Ir2InGe (P4/mmm)

This crystal was modelled from Ir2ZnGa (P4/mmm) by replacing Zn by In, then replacing Ga by Ge.

Method
Structure relaxed by r2SCAN in our DFT code. Also run on that structure: RPA@r2SCAN (VASP). Relaxed separately: the hybrid HSE06 (our DFT code) and PBEsol (our DFT code).

Computing times, on virtual CPUs of a shared AMD EPYC server
Method | k-points | One run
r2SCAN (our DFT code) | 14×14×6 | 39 s on 1 CPU
r2SCAN (VASP) | 14×14×6 | not given
PBEsol (our DFT code) | 14×14×6 | 29 s on 1 CPU
MS2 (GPAW) | 14×14×6 | not given
MS-PBEl (VASP) | 14×14×6 | not given
HSE06 (our DFT code) | 11×11×5 | 28 s on 4 CPUs
RPA@r2SCAN (VASP) | n/a | not given
One run is the wall time to compute the 4-atom cell from scratch, at fixed geometry with those k-points, plus any analysis of its bands, orbitals and charges, which differs between methods. The RPA's time for a cell covers about twenty starts of its program, on the primitive cell and several k-meshes, which count as one run.

The RPA's numerical error is about 5 meV per atom in a crystal with a clear gap and 15 in one without, or at times three times that, so it doesn't resolve smaller differences. The Fermi velocity is from interpolated bands, which at times puts it 10 to 20% too low. HSE06 tends to make a metal's bands too wide and its moments too large, so a GGA is often nearer to measurement. The density of states is a broadened average over interpolated bands, and can be 20% or more from the value at the Fermi level itself.

Structure
The crystal is tetragonal (P4/mmm). Its primitive cell in extended XYZ format, in Å:
4
Lattice="2.9662 0 0 0 2.9662 0 0 0 7.0779" pbc="T T T"
In 1.483 1.483 0
Ge 1.483 1.483 3.539
Ir 0 0 2.016
Ir 0 0 5.062

Stability
At 0 K, r2SCAN finds no imaginary vibration at the zone centre.

Properties
Property | Method and value
Formation energy (eV/atom) | r2SCAN gives −0.125, HSE06 gives −0.250, PBEsol gives −0.123, RPA@r2SCAN gives −0.154
Volume per atom (Å³) | r2SCAN gives 15.57, HSE06 gives 15.44, PBEsol gives 15.41
Bulk modulus (GPa) | HSE06 gives 216, PBEsol gives 212
Density of states at E_F (states/eV per atom) | r2SCAN gives 0.25, HSE06 gives 0.20, PBEsol gives 0.27
Shear modulus (GPa) | HSE06 gives 49, PBEsol gives 54
Debye temperature from elasticity (K) | HSE06 gives 242, PBEsol gives 252
Highest phonon at Γ (cm⁻¹) | r2SCAN gives 240, HSE06 gives 249, PBEsol gives 241
Mean Fermi velocity (10⁵ m/s) | r2SCAN gives 7.9, HSE06 gives 8.8, PBEsol gives 7.7

It has no band gap in r2SCAN. It has none in HSE06 either.